Magnetic moments of YNi2Ga (Pnma)

The starting structure is that of YPd2Ga (Pnma), with Pd replaced by Ni.

Method
VASP relaxed the atoms and the lattice in PBE, with PBE PAW potentials (Ni_pv, Ga_d, Y_sv), a 520 eV cutoff, Gaussian smearing of 0.1 eV and 4×4×5 k-points along the computed cell's own vectors. The spins are collinear and spin–orbit coupling is left out, so no moment has an orbital part. An atom's moment is the part within a sphere round it, so the atoms' moments needn't add up to the cell's.

Computing times, on virtual CPUs of a shared Intel Xeon server
Method | k-points | Work | Runs | Total CPU time
PBE (VASP) | 4×4×5 | 1 cell of 16 atoms, relaxed | 5 | 3.8 h
A total includes any relaxation, mostly from another method's geometry, and further runs for band edges, spin states, other properties or references, whose cells and meshes can differ.

A machine-learned potential finds that the relaxed structure, once disturbed, distorts and gains about 31 meV per atom or more. The PBE formation energy is against the pure elements, each relaxed by the same method, and has no fitted corrections. In a test on known compounds, such values lay typically 0.05 eV per atom from measured enthalpies, and over 0.18 in one case of ten. It doesn't show whether the crystal is stable against other compounds.

Structure
The crystal is orthorhombic (Pnma). Its 16-atom cell in POSCAR format:
YNi2Ga
1.0
7.164 0 0
0 6.5343 0
0 0 5.5259
Ni Ga Y
8 4 4
Direct
0.8261 0.5581 0.9175
0.3261 0.9419 0.5825
0.1739 0.0581 0.0825
0.6739 0.4419 0.4175
0.1739 0.4419 0.0825
0.6739 0.0581 0.4175
0.8261 0.9419 0.9175
0.3261 0.5581 0.5825
0.6215 0.75 0.6551
0.1215 0.75 0.8449
0.3785 0.25 0.3449
0.8785 0.25 0.1551
0.9684 0.75 0.3463
0.4684 0.75 0.1537
0.0316 0.25 0.6537
0.5316 0.25 0.8463

Spin moments in μB, in the same order of atoms:
PBE: 0.00 0.00 0.00 0.00 0.00 0.00 0.00 0.00 0.00 0.00 0.00 0.00 0.00 0.00 0.00 0.00

Results
Property | Method and value
Net spin moment of the 16-atom cell | PBE gives 0.00 μB
Formation energy | PBE gives −0.530 eV/atom
Volume | PBE gives 16.17 Å³ per atom

In PBE the state given has no atom with a moment of 0.1 μB or more, and no gap or one of under 0.1 eV. Its spins started with sizes of 1.5 μB on Ni. The crystal was first relaxed from a start with parallel spins, and two other patterns of signs were then tried at that geometry. Both ended with much the same moments as the first. An order that wasn't tried may lie lower. The relaxation kept the symmetry of the atoms and their starting spins. Any distortions of under 0.02 Å were then averaged out.